Relaxed structures: GaN

Biaxial strain was applied to GaN in the (11-20) plane. Positive strain is tensile. The atoms and the rest of the lattice relaxed, so that the only stress is the imposed one.

GaN (P63mc), -1.5% biaxial strain in the (11-20) plane, relaxed in PBEsol (Quantum ESPRESSO) (doubtful):
{"group": "Cmc2_1", "cell": {"a": 3.216, "b": 5.43, "c": 5.108}, "sites": [["Ga", "4a", 0, 0.3326, 0.0019], ["N", "4a", 0, 0.3306, 0.6231]]}

GaN (P63mc), +1.5% biaxial strain in the (11-20) plane, relaxed in PBEsol (Quantum ESPRESSO) (doubtful):
{"group": "Cmc2_1", "cell": {"a": 3.154, "b": 5.595, "c": 5.263}, "sites": [["Ga", "4a", 0, 0.334, 0.4999], ["N", "4a", 0, 0.3356, 0.1251]]}
